Relaxed structures: Rb3AuBr2

In Rb3AuBr2, a fraction x of the Rb atoms was replaced by K. Every composition used one cell of 12 atoms with 6 of these sites, and the atoms and the lattice relaxed.

Rb3AuBr2 (Immm), relaxed in PBEsol (our DFT code):
{"group": "Immm", "cell": {"a": 4.836, "b": 6.855, "c": 14.592}, "sites": [["Au", "2d", 0, 0.5, 0], ["Br", "4j", 0, 0.5, 0.3338], ["Rb", "2a", 0, 0, 0], ["Rb", "4i", 0, 0, 0.3311]]}

Rb3AuBr2 (Immm), relaxed in BEEF-vdW (VASP):
{"group": "Immm", "cell": {"a": 5.05, "b": 7.152, "c": 15.201}, "sites": [["Au", "2d", 0, 0.5, 0], ["Br", "4j", 0, 0.5, 0.3338], ["Rb", "2a", 0, 0, 0], ["Rb", "4i", 0, 0, 0.329]]}

KRb5Au2Br4 (C2/m), relaxed in PBEsol (our DFT code):
{"group": "C2/m", "cell": {"a": 8.339, "b": 14.489, "c": 8.339, "beta": 109.74}, "sites": [["Au", "4i", 0.2447, 0, 0.7518], ["Br", "8j", 0.2447, 0.1628, 0.2456], ["K", "2a", 0, 0, 0], ["Rb", "2d", 0, 0.5, 0.5], ["Rb", "4g", 0, 0.3318, 0], ["Rb", "4h", 0, 0.1705, 0.5]]}

KRb5Au2Br4 (C2/m), relaxed in r2SCAN (our DFT code):
{"group": "C2/m", "cell": {"a": 8.436, "b": 14.651, "c": 8.436, "beta": 109.71}, "sites": [["Au", "4i", 0.244, 0, 0.7523], ["Br", "8j", 0.2445, 0.1626, 0.2453], ["K", "2a", 0, 0, 0], ["Rb", "2d", 0, 0.5, 0.5], ["Rb", "4g", 0, 0.3319, 0], ["Rb", "4h", 0, 0.1705, 0.5]]}

K2RbAuBr2 (Imm2), relaxed in HSE06 (our DFT code):
{"group": "Imm2", "cell": {"a": 4.807, "b": 6.852, "c": 14.531}, "sites": [["Au", "2b", 0, 0.5, 0.9938], ["Br", "2b", 0, 0.5, 0.3409], ["Br", "2b", 0, 0.5, 0.6661], ["K", "2a", 0, 0, 0.0005], ["K", "2a", 0, 0, 0.3275], ["Rb", "2a", 0, 0, 0.6711]]}

K2RbAuBr2 (Imm2), relaxed in PBEsol (our DFT code):
{"group": "Imm2", "cell": {"a": 4.691, "b": 6.696, "c": 14.201}, "sites": [["Au", "2b", 0, 0.5, 0.994], ["Br", "2b", 0, 0.5, 0.3408], ["Br", "2b", 0, 0.5, 0.6662], ["K", "2a", 0, 0, 0.0009], ["K", "2a", 0, 0, 0.3291], ["Rb", "2a", 0, 0, 0.669]]}

K2RbAuBr2 (Imm2), relaxed in r2SCAN (our DFT code):
{"group": "Imm2", "cell": {"a": 4.738, "b": 6.763, "c": 14.338}, "sites": [["Au", "2b", 0, 0.5, 0.9934], ["Br", "2b", 0, 0.5, 0.3412], ["Br", "2b", 0, 0.5, 0.6662], ["K", "2a", 0, 0, 0.001], ["K", "2a", 0, 0, 0.3294], ["Rb", "2a", 0, 0, 0.6688]]}

K2RbAuBr2 (Imm2), relaxed in BEEF-vdW (VASP):
{"group": "Imm2", "cell": {"a": 4.891, "b": 6.959, "c": 14.755}, "sites": [["Au", "2b", 0, 0.5, 0.9934], ["Br", "2b", 0, 0.5, 0.3409], ["Br", "2b", 0, 0.5, 0.6662], ["K", "2a", 0, 0, 0.0007], ["K", "2a", 0, 0, 0.3278], ["Rb", "2a", 0, 0, 0.6709]]}

K5RbAu2Br4 (C2), relaxed in PBEsol (our DFT code):
{"group": "C2", "cell": {"a": 8.106, "b": 14.115, "c": 8.104, "beta": 109.81}, "sites": [["Au", "4c", 0.2435, 0.997, 0.744], ["Br", "4c", 0.244, 0.1659, 0.254], ["Br", "4c", 0.246, 0.3376, 0.747], ["K", "2a", 0, 0.3306, 0], ["K", "2a", 0, 0.9998, 0], ["K", "2b", 0, 0.1716, 0.5], ["K", "2b", 0, 0.5012, 0.5], ["K", "2b", 0, 0.828, 0.5], ["Rb", "2a", 0, 0.6677, 0]]}

K5RbAu2Br4 (C2), relaxed in r2SCAN (our DFT code):
{"group": "C2", "cell": {"a": 8.182, "b": 14.237, "c": 8.18, "beta": 109.77}, "sites": [["Au", "4c", 0.2433, 0.9967, 0.744], ["Br", "4c", 0.2437, 0.166, 0.2543], ["Br", "4c", 0.2456, 0.3377, 0.7466], ["K", "2a", 0, 0.331, 0], ["K", "2a", 0, 0.9998, 0], ["K", "2b", 0, 0.1711, 0.5], ["K", "2b", 0, 0.5014, 0.5], ["K", "2b", 0, 0.8283, 0.5], ["Rb", "2a", 0, 0.6676, 0]]}

K3AuBr2 (Immm), relaxed in HSE06 (our DFT code):
{"group": "Immm", "cell": {"a": 4.74, "b": 6.732, "c": 14.328}, "sites": [["Au", "2d", 0, 0.5, 0], ["Br", "4j", 0, 0.5, 0.3342], ["K", "2a", 0, 0, 0], ["K", "4i", 0, 0, 0.3279]]}

K3AuBr2 (Immm), relaxed in PBEsol (our DFT code):
{"group": "Immm", "cell": {"a": 4.629, "b": 6.578, "c": 14.016}, "sites": [["Au", "2d", 0, 0.5, 0], ["Br", "4j", 0, 0.5, 0.3342], ["K", "2a", 0, 0, 0], ["K", "4i", 0, 0, 0.3297]]}

K3AuBr2 (Immm), relaxed in r2SCAN (our DFT code):
{"group": "Immm", "cell": {"a": 4.672, "b": 6.635, "c": 14.128}, "sites": [["Au", "2d", 0, 0.5, 0], ["Br", "4j", 0, 0.5, 0.3341], ["K", "2a", 0, 0, 0], ["K", "4i", 0, 0, 0.3301]]}

K3AuBr2 (Immm), relaxed in BEEF-vdW (VASP):
{"group": "Immm", "cell": {"a": 4.821, "b": 6.84, "c": 14.535}, "sites": [["Au", "2d", 0, 0.5, 0], ["Br", "4j", 0, 0.5, 0.334], ["K", "2a", 0, 0, 0], ["K", "4i", 0, 0, 0.3284]]}
